Computed properties of Sn8S3Se4Te (P4/mmm)

This crystal was derived from Pb8S3Se4Te (P4/mmm; itself made from Pb2SSe by substitution) by replacing Pb by Sn.

The geometry is from r2SCAN (VASP, 500 eV cutoff) under symmetry constraints. Values from PBEsol (VASP) and the machine-learned potential PET-OMat-S follow a separate relaxation.

Computing times, on virtual CPUs of a shared Intel Xeon server
Method | k-points | One run
r2SCAN (VASP) | 6×6×1 | not given
r2SCAN (GPAW) | 6×6×1 | 63 min on 8 CPUs
PBEsol (VASP) | 6×6×1 | not given
SCAN+rVV10 (VASP) | 6×6×1 | not given
SCAN (VASP) | 6×6×1 | not given
HSE06 (VASP) | 8×8×1 | not given
PET-OMat-S | n/a | under 1 s on 1 CPU
One run is the wall time to compute the 16-atom cell from scratch, at fixed geometry with those k-points, plus any analysis of its bands, orbitals and charges, which differs between methods. HSE06 (VASP) takes its exact exchange from every second k-point along each axis.

A machine-learned potential finds that this structure, once disturbed, distorts and gains at least 6 meV per atom. The formation energy's elemental references include the S8 molecule.

The crystal is tetragonal (P4/mmm). Its primitive cell in POSCAR format:
Sn8S3Se4Te
1.0
4.2344 0 0
0 4.2344 0
0 0 23.9746
S Se Te Sn
3 4 1 8
Direct
0 0 0.7534
0 0 0
0 0 0.2466
0.5 0.5 0.6283
0.5 0.5 0.8765
0.5 0.5 0.1235
0.5 0.5 0.3717
0 0 0.5
0 0 0.6349
0.5 0.5 0.7524
0 0 0.8779
0.5 0.5 0
0 0 0.1221
0.5 0.5 0.2476
0 0 0.3651
0.5 0.5 0.5

Property | r2SCAN | PBEsol | PET-OMat-S
Formation energy (eV/atom) | −0.361 | −0.409 | −0.394
Volume per atom (Å³) | 26.87 | 25.94 | 27.40

It has no band gap in r2SCAN.

At 0 K, PET-OMat-S finds it unstable, with imaginary vibration at the zone centre (down to 85i cm⁻¹).